CsPdCl3 (C2/m)

CsPdCl3 was built from CsPdBr3 (C2/m) by replacing Br by Cl.

How was it computed?
Our DFT code relaxed the cell in HSE06, with our DFT code's soft PAW datasets, plane waves to 420 eV, Gaussian smearing of 0.02 eV. A copy was also relaxed with r2SCAN (our DFT code) and the machine-learned potential SevenNet-0.

Computing times, on virtual CPUs of a shared AMD EPYC server
Method | k-points | One run
HSE06 (our DFT code) | 4×4×3 | 77 s on 2 CPUs
r2SCAN (our DFT code) | 4×4×3 | 61 s on 1 CPU
rSCAN (GPAW) | 4×4×3 | not given
v2-sregTM (VASP) | 4×4×3 | not given
DD-r2SCANH (our DFT code) | 2×2×2 | 85 s on 1 CPU
HSE06+BSE (VASP) | 5×5×3 | not given
SevenNet-0 | n/a | under 1 s on 1 CPU
One run is the wall time to compute the 10-atom cell from scratch, at fixed geometry with those k-points, plus any analysis of its bands, orbitals and charges, which differs between methods. One run of DD-r2SCANH (our DFT code) leaves out the run for its permittivity. The time of a method with +BSE in its name includes its semilocal bands and screening, but not the run whose gap it borrows.

Where are the atoms?
{"space_group": "C2/m (No. 12)", "abc_angstrom": [7.895, 10.162, 9.057], "angles": [90, 99.71, 90], "sites": [["Cl", "4g", 0, 0.3451, 0], ["Cl", "8j", 0.2769, 0.342, 0.321], ["Pd", "4i", 0.6426, 0, 0.1649], ["Cs", "4i", 0.1813, 0, 0.3192]]}

Cs has 6 Cl at 3.56 to 3.60 Å; Pd has 4 Cl at 2.28 to 2.33 Å.

What is known of its stability?
At 0 K, HSE06 finds no imaginary vibration at the zone centre, though SevenNet-0 finds almost no stiffness against one strain.

What does the calculation predict?
Property | Method and value
Band gap (eV) | HSE06 gives 3.21, r2SCAN gives 1.77
Formation energy (eV/atom) | HSE06 gives −1.302, r2SCAN gives −1.335, SevenNet-0 gives −1.194
Volume per atom (Å³) | HSE06 gives 35.81, r2SCAN gives 33.09, SevenNet-0 gives 36.16
Harmonic-mean hole mass (m_e) | r2SCAN gives 2.95
Highest TO phonon at Γ (cm⁻¹) | HSE06 gives 346, r2SCAN gives 345, SevenNet-0 gives 313

In HSE06 the gap is nearly direct. The hybrid DD-r2SCANH in our DFT code disagrees on the band gap, giving 5.25 eV. Local-orbital LDA in the program SIESTA disagrees on the volume per atom, giving 28.09 Å³. Excitons were added by the Bethe-Salpeter equation (HSE06+BSE, in VASP), on r2SCAN bands moved rigidly to the gap of HSE06. In tests, such excitons' binding energies lay 10 to 90% above those of published calculations. The ions are held still. In a polar crystal their screening weakens the real binding, at times severalfold if it is well under 1 eV. In HSE06+BSE, the lowest direct exciton's binding energy is 2.91 eV. The binding energy counts from the smallest direct gap, and that exciton is dark or weak.